Relaxed structures: TiAs

Shear strain was applied to TiAs between [11-20] and [1-100]. The strain is the decrease of the right angle between them, in hundredths of a radian. Only the atoms relaxed in the strained cells.

TiAs (P63/mmc), relaxed in LAK (VASP):
{"group": "P6_3/mmc", "cell": {"a": 3.7, "c": 6.101}, "sites": [["As", "2c", "1/3", "2/3", 0.25], ["Ti", "2a", 0, 0, 0]]}

TiAs (P63/mmc), relaxed in rMS-RPBEl (VASP):
{"group": "P6_3/mmc", "cell": {"a": 3.657, "c": 6.09}, "sites": [["As", "2c", "1/3", "2/3", 0.25], ["Ti", "2a", 0, 0, 0]]}

TiAs (P63/mmc), relaxed in rev-vdW-DF2 (CP2K):
{"group": "P6_3/mmc", "cell": {"a": 3.671, "c": 6.093}, "sites": [["As", "2c", "1/3", "2/3", 0.25], ["Ti", "2a", 0, 0, 0]]}

TiAs (P63/mmc), +1.5% shear strain between [11-20] and [1-100], relaxed in r2SCAN (our DFT code):
{"group": "P2_1/m", "cell": {"a": 3.647, "b": 6.041, "c": 3.67, "beta": 119.35}, "sites": [["As", "2e", 0.3334, 0.75, 0.6641], ["Ti", "2a", 0, 0, 0]]}

TiAs (P63/mmc), +1.5% shear strain between [11-20] and [1-100], relaxed in PBEsol (our DFT code):
{"group": "P2_1/m", "cell": {"a": 3.586, "b": 6.061, "c": 3.609, "beta": 119.35}, "sites": [["As", "2e", 0.3334, 0.75, 0.6636], ["Ti", "2a", 0, 0, 0]]}

TiAs (P63/mmc), +1.5% shear strain between [11-20] and [1-100], relaxed in LAK (VASP):
{"group": "P2_1/m", "cell": {"a": 3.676, "b": 6.1, "c": 3.7, "beta": 119.35}, "sites": [["As", "2e", 0.3334, 0.75, 0.6641], ["Ti", "2a", 0, 0, 0]]}

TiAs (P63/mmc), +1.5% shear strain between [11-20] and [1-100], relaxed in rMS-RPBEl (VASP):
{"group": "P2_1/m", "cell": {"a": 3.633, "b": 6.09, "c": 3.657, "beta": 119.35}, "sites": [["As", "2e", 0.3334, 0.75, 0.6638], ["Ti", "2a", 0, 0, 0]]}

TiAs (P63/mmc), +1.5% shear strain between [11-20] and [1-100], relaxed in rev-vdW-DF2 (CP2K):
{"group": "P2_1/m", "cell": {"a": 3.647, "b": 6.092, "c": 3.671, "beta": 119.35}, "sites": [["As", "2e", 0.3334, 0.75, 0.6638], ["Ti", "2a", 0, 0, 0]]}

TiAs (P63/mmc), +3% shear strain between [11-20] and [1-100], relaxed in r2SCAN (our DFT code):
{"group": "P2_1/m", "cell": {"a": 3.623, "b": 6.041, "c": 3.671, "beta": 118.71}, "sites": [["As", "2e", 0.3335, 0.75, 0.6615], ["Ti", "2a", 0, 0, 0]]}

TiAs (P63/mmc), +3% shear strain between [11-20] and [1-100], relaxed in PBEsol (our DFT code):
{"group": "P2_1/m", "cell": {"a": 3.562, "b": 6.061, "c": 3.61, "beta": 118.71}, "sites": [["As", "2e", 0.3335, 0.75, 0.6606], ["Ti", "2a", 0, 0, 0]]}

TiAs (P63/mmc), +3% shear strain between [11-20] and [1-100], relaxed in LAK (VASP):
{"group": "P2_1/m", "cell": {"a": 3.652, "b": 6.1, "c": 3.7, "beta": 118.71}, "sites": [["As", "2e", 0.3335, 0.75, 0.6615], ["Ti", "2a", 0, 0, 0]]}

TiAs (P63/mmc), +3% shear strain between [11-20] and [1-100], relaxed in rMS-RPBEl (VASP):
{"group": "P2_1/m", "cell": {"a": 3.609, "b": 6.09, "c": 3.657, "beta": 118.71}, "sites": [["As", "2e", 0.3335, 0.75, 0.6609], ["Ti", "2a", 0, 0, 0]]}

TiAs (P63/mmc), +3% shear strain between [11-20] and [1-100], relaxed in rev-vdW-DF2 (CP2K):
{"group": "P2_1/m", "cell": {"a": 3.623, "b": 6.092, "c": 3.671, "beta": 118.71}, "sites": [["As", "2e", 0.3335, 0.75, 0.6609], ["Ti", "2a", 0, 0, 0]]}

TiAs (P63/mmc), +4.5% shear strain between [11-20] and [1-100], relaxed in r2SCAN (our DFT code):
{"group": "P2_1/m", "cell": {"a": 3.599, "b": 6.041, "c": 3.671, "beta": 118.05}, "sites": [["As", "2e", 0.3337, 0.75, 0.659], ["Ti", "2a", 0, 0, 0]]}

TiAs (P63/mmc), +4.5% shear strain between [11-20] and [1-100], relaxed in PBEsol (our DFT code):
{"group": "P2_1/m", "cell": {"a": 3.539, "b": 6.061, "c": 3.61, "beta": 118.05}, "sites": [["As", "2e", 0.3337, 0.75, 0.6577], ["Ti", "2a", 0, 0, 0]]}

TiAs (P63/mmc), +4.5% shear strain between [11-20] and [1-100], relaxed in LAK (VASP):
{"group": "P2_1/m", "cell": {"a": 3.628, "b": 6.1, "c": 3.701, "beta": 118.05}, "sites": [["As", "2e", 0.3337, 0.75, 0.6589], ["Ti", "2a", 0, 0, 0]]}

TiAs (P63/mmc), +4.5% shear strain between [11-20] and [1-100], relaxed in rMS-RPBEl (VASP):
{"group": "P2_1/m", "cell": {"a": 3.586, "b": 6.09, "c": 3.658, "beta": 118.05}, "sites": [["As", "2e", 0.3337, 0.75, 0.658], ["Ti", "2a", 0, 0, 0]]}

TiAs (P63/mmc), +4.5% shear strain between [11-20] and [1-100], relaxed in rev-vdW-DF2 (CP2K):
{"group": "P2_1/m", "cell": {"a": 3.6, "b": 6.092, "c": 3.672, "beta": 118.05}, "sites": [["As", "2e", 0.3337, 0.75, 0.6581], ["Ti", "2a", 0, 0, 0]]}
